Relaxed structures: Hf2SiSn

Films of Hf2SiSn with (010) faces were cut to different thicknesses. Each has the bulk's composition, and bare surfaces. Indices refer to the conventional cell of the ordered crystal (P21/m). The in-plane lattice was held at the bulk's, and all atoms relaxed.

The (010) surface of Hf2SiSn (P21/m), 3.9 Å film, relaxed in PBEsol (VASP):
8
Lattice="7.3823 -0.0014 0 -0.0132 5.347 0 0 0 14.9531" pbc="T T F"
Sn 3.933 0.55 6.118
Si 0.19 2.173 6.377
Hf 5.126 3.275 6.835
Hf 1.208 4.704 6.788
Hf 2.243 2.07 8.118
Hf 6.162 0.641 8.165
Si 7.18 3.172 8.576
Sn 3.436 4.795 8.835

The (010) surface of Hf2SiSn (P21/m), 5.9 Å film, relaxed in PBEsol (VASP):
12
Lattice="7.3823 -0.0014 0 -0.0132 5.347 0 0 0 16.9062" pbc="T T F"
Sn 4.007 0.631 6.054
Si 0.299 2.172 6.493
Hf 5.197 3.236 6.713
Hf 1.147 4.859 6.773
Hf 6.168 0.7 8.453
Hf 2.204 1.992 8.453
Si 7.104 3.443 8.453
Sn 3.424 4.567 8.453
Hf 1.147 4.859 10.133
Hf 5.197 3.236 10.193
Si 0.299 2.172 10.413
Sn 4.007 0.631 10.852

The (010) surface of Hf2SiSn (P21/m), 7.8 Å film, relaxed in PBEsol (VASP):
16
Lattice="7.3823 -0.0014 0 -0.0132 5.347 0 0 0 18.8592" pbc="T T F"
Sn 3.981 0.586 6.118
Si 0.222 2.127 6.517
Hf 5.173 3.218 6.74
Hf 1.087 4.766 6.758
Hf 6.187 0.641 8.397
Hf 2.12 1.881 8.374
Si 7.081 3.402 8.527
Sn 3.323 4.411 8.455
Si 0.288 1.943 10.333
Sn 4.046 0.935 10.404
Hf 5.249 3.464 10.485
Hf 1.182 4.704 10.462
Hf 6.282 0.58 12.101
Hf 2.196 2.128 12.119
Si 7.147 3.219 12.342
Sn 3.389 4.76 12.741
